Relaxed structures: BaZrO3

In BaZrO3, one Zr atom in 8 was replaced by V, Ni or In. All runs used one cell of 40 atoms, in which the atoms and the lattice relaxed.

V substituting for Zr in BaZrO3 (Pm-3m), 1 in 8, spin-polarized, relaxed in PBE (VASP):
{"group": "Pm-3m", "cell": {"a": 8.395}, "sites": [["Ba", "8g", 0.2466, 0.2466, 0.2466], ["O", "6e", 0, 0, 0.2396], ["O", "6f", 0.2492, 0.5, 0.5], ["O", "12h", 0, 0.2488, 0.5], ["V", "1a", 0, 0, 0], ["Zr", "1b", 0.5, 0.5, 0.5], ["Zr", "3c", 0, 0.5, 0.5], ["Zr", "3d", 0, 0, 0.5]]}

Ni substituting for Zr in BaZrO3 (Pm-3m), 1 in 8, relaxed in PBE (VASP):
{"group": "Pm-3m", "cell": {"a": 8.382}, "sites": [["Ba", "8g", 0.2456, 0.2456, 0.2456], ["Ni", "1a", 0, 0, 0], ["O", "6e", 0, 0, 0.2393], ["O", "6f", 0.2489, 0.5, 0.5], ["O", "12h", 0, 0.2485, 0.5], ["Zr", "1b", 0.5, 0.5, 0.5], ["Zr", "3c", 0, 0.5, 0.5], ["Zr", "3d", 0, 0, 0.5]]}

In substituting for Zr in BaZrO3 (Pm-3m), 1 in 8, relaxed in PBE (VASP):
40
Lattice="5.9904 -3.4566 -4.8911 -0.0003 6.922 -4.8976 5.9908 3.4565 4.8916" pbc="T T T"
Zr 5.988 3.465 -6.165
O 6.045 1.736 -4.953
O 7.561 4.314 -5.023
O 4.569 4.329 -4.859
O 3.058 6.874 -4.917
O 7.529 -0.83 -4.809
Zr 5.988 0.004 -3.716
Zr 2.993 5.194 -3.719
Zr 8.983 5.194 -3.719
O 4.447 0.839 -2.622
O 7.41 6.049 -2.583
O 1.416 6.058 -2.579
O 5.931 -1.727 -2.478
Ba 5.959 3.447 -2.482
O 2.928 3.513 -2.521
O 8.928 3.467 -2.489
O 7.413 0.89 -2.405
O 4.423 6.072 -2.41
O 10.405 6.073 -2.414
In 2.993 1.733 -1.27
Zr 8.983 1.733 -1.27
Zr 5.988 6.922 -1.273
Ba 5.957 0.019 -0.055
O 9.039 -0.002 -0.051
O 4.613 2.605 -0.106
O 10.554 2.575 -0.135
Ba 2.991 5.155 -0.063
O 6.045 5.197 -0.056
O 7.553 7.772 -0.137
O 7.57 2.604 0.036
Ba 8.985 5.193 -0.014
O 4.566 7.794 0.036
Zr 5.988 3.461 1.176
O 4.407 4.318 2.315
Ba 2.992 1.729 2.365
O 5.931 1.725 2.407
Ba 8.985 1.767 2.414
Ba 6.02 6.902 2.406
O 7.363 4.317 2.457
Ba 6.017 3.475 4.833
